Computed properties of HfTi2Ga (P4/mmm)

This crystal was derived from HfTi2In (P4/mmm) by replacing In by Ga.

Structure relaxed by PBEsol in our DFT code. Relaxed separately: the hybrid HSE06 (VASP).

Computing times, on virtual CPUs of a shared AMD EPYC server
Method | k-points | One run
PBEsol (our DFT code) | 9×9×9 | 19 s on 1 CPU
r2SCAN (our DFT code) | 9×9×9 | 33 s on 1 CPU
TM (VASP) | 9×9×9 | not given
HSE06 (VASP) | 8×8×8 | not given
PBEsol+DMFT (w2dynamics) | 14×14×14 | not given
One run is the wall time to compute the 4-atom cell from scratch, at fixed geometry with those k-points, plus any analysis of its bands, orbitals and charges, which differs between methods. HSE06 (VASP) takes its exact exchange from every second k-point along each axis. DMFT's k-points and times are for primitive cells, which can have fewer atoms, and one run covers its bands and all the iterations of its loop.

The plasma energy is the unscreened one, from the bands' slopes on the Fermi surface, which was sampled on a fine grid of its own, and not on the k-mesh. It is not the plasmon's energy, which is shifted by transitions between bands. Among metals that have been measured, Drude fits to optical data mostly come within 10% of such values for simple and noble metals. They are up to about 40% lower for transition metals and their compounds, and lower still for strongly correlated ones. The mean over directions is a root mean square. Spin-orbit coupling can matter with Hf: in tests on metals with 5d elements, it lowered the plasma energy by 5% typically and 17% at most. The resistivity is only the part that phonons cause in a perfect, ordered crystal, by the Boltzmann equation with harmonic phonons and no thermal expansion. In tests, half of 74 compounds measured 1.1 to 2 times r2SCAN's value, or 1.2 to 2.1 times PBEsol's, in part from their defects. A quarter measured more, carbides often several times as much, and a few about a third less than was computed. Spin-orbit coupling is left out, and can matter with Hf: in tests with Ta, W, Re, Ir and Pt, leaving it out put the resistivity 4 to 36% low. The mean over directions is the inverse of the mean conductivity, and is near a polycrystal's value. HSE06 tends to make a metal's bands too wide and its moments too large, so a GGA is often nearer to measurement.

Method | Formation energy (eV/atom) | Volume per atom (Å³) | Resistivity from phonons at 300 K (mean over directions), in μΩ cm | Drude plasma energy (mean over directions), in eV
PBEsol | −0.314 | 16.85 | 38.2 | 3.62
HSE06 | −0.259 | 17.34 | n/a | n/a

It has no band gap in PBEsol, and the states at the Fermi level are mainly Ti d and Hf d. It has none in HSE06 either. Dynamical mean-field theory (PBEsol+DMFT in w2dynamics; U = 3.7 eV and J = 0.57 eV on Ti d) describes the paramagnet at 600 K. Such results depend on U and J. The paramagnet is a Fermi liquid. It has a mass enhancement of 1.2 and no large unscreened d moment.

At 0 K, PBEsol finds no imaginary vibration in a supercell of 108 atoms, though r2SCAN in our DFT code finds an imaginary vibration in a supercell of 864 atoms, which may only come from too few k-points.

Tetragonal, P4/mmm (No. 123), with a = 4.065 Å, c = 4.079 Å
Ti 2e (0, 1/2, 1/2)
Ga 1c (1/2, 1/2, 0)
Hf 1a (0, 0, 0)